Relaxed structures: RuFeCl6

Sheets with different numbers of (0001) layers were taken from layered RuFeCl6, stacked as in the bulk. Each sheet stands free in vacuum, and its atoms and in-plane lattice relaxed.

A sheet of RuFeCl6 (R3), 1 layer, spin-polarized, relaxed in rev-vdW-DF2 (VASP):
8
Lattice="5.9977 0 0 -2.9989 5.1942 0 0 0 15.681" pbc="T T F"
Cl 2.109 0.029 6.492
Cl 4.918 1.812 6.492
Cl 1.969 3.353 6.492
Ru 2.999 1.731 7.841
Fe 0 3.463 7.841
Cl 3.889 0.029 9.19
Cl 1.08 1.812 9.19
Cl 4.028 3.353 9.19

A sheet of RuFeCl6 (R3), 2 layers, spin-polarized, relaxed in rev-vdW-DF2 (VASP) (doubtful):
16
Lattice="5.9765 0 0 -2.9882 5.1758 0 0 0 21.2692" pbc="T T F"
Cl 2.095 0.028 6.444
Cl 4.904 1.8 6.444
Cl 1.965 3.347 6.444
Ru 2.988 1.725 7.798
Fe 0 3.451 7.8
Cl 3.899 0.031 9.134
Cl 1.066 1.783 9.134
Cl 3.999 3.361 9.134
Cl -0.911 1.761 12.114
Cl 1.919 3.506 12.114
Cl -1.008 5.085 12.114
Fe 0 0 13.491
Ru 0 3.451 13.47
Cl 0.902 1.767 14.842
Cl -1.909 3.511 14.842
Cl 1.007 5.074 14.842
